MnMgSe2 (R3m)

This crystal was derived from MnZnSe2 (R3m) by replacing Zn by Mg.

Method
PBE: plane-wave DFT, gave the structure
HSE06: hybrid DFT, at the PBE geometry
MACE-MPA-0: machine-learned potential, relaxed for itself

Computing times, on virtual CPUs of a shared Intel Xeon (Granite Rapids) server
Method | k-points | One run
PBE | 11×11×11 | 3.3 min on 2 CPUs
r2SCAN | 11×11×11 | 5.6 min on 1 CPU
HSE06 | 6×6×6 | 2.5 min on 4 CPUs
MACE-MPA-0 | n/a | under 1 s on 1 CPU
One run is the wall time to compute the 4-atom cell from scratch, at fixed geometry with those k-points, plus any analysis of its bands, orbitals and charges, which differs between methods.

The formation energy's elemental references include antiferromagnetic fcc Mn. In PBE, the conduction edge lies off the points of symmetry and was only roughly located, which at times puts the electron mass 10% or more off. Bulk MnMgSe2 was computed with parallel spins. At its relaxed geometry under PBE, the lower of two antiparallel starts ends about 105 meV per magnetic atom lower, so the moment, gap and stability given are not the ground state's.

Structure
The crystal is trigonal (R3m). Its primitive cell in JSON:
{"lattice_angstrom": [[-4.2211, 0.0, 0.0], [2.1105, -3.6555, 0.0], [2.1105, 1.2185, 6.829]], "species": ["Mn", "Mg", "Se", "Se"], "fractional": [[0.0001, 0.0001, 0.0002], [0.0006, 0.5003, 0.5009], [0.7525, 0.8763, 0.6288], [0.7467, 0.3734, 0.1201]]}

Properties
Property | Method and value
Band gap (eV) | PBE gives 0.74, HSE06 gives 2.20
Formation energy (eV/atom) | PBE gives −0.816, MACE-MPA-0 gives −0.850
Spin moment per atom (μB) | PBE gives 1.25, HSE06 gives 1.25
Volume per atom (Å³) | PBE gives 26.34, MACE-MPA-0 gives 26.77
Bulk modulus (GPa) | MACE-MPA-0 gives 45
Harmonic-mean electron mass (m_e) | PBE gives 2.933

In PBE the valence edge is mainly Se p and Mn d; the conduction edge is mainly Mn d.

Stability
At 0 K, MACE-MPA-0 finds no imaginary vibration in a supercell of 16 atoms.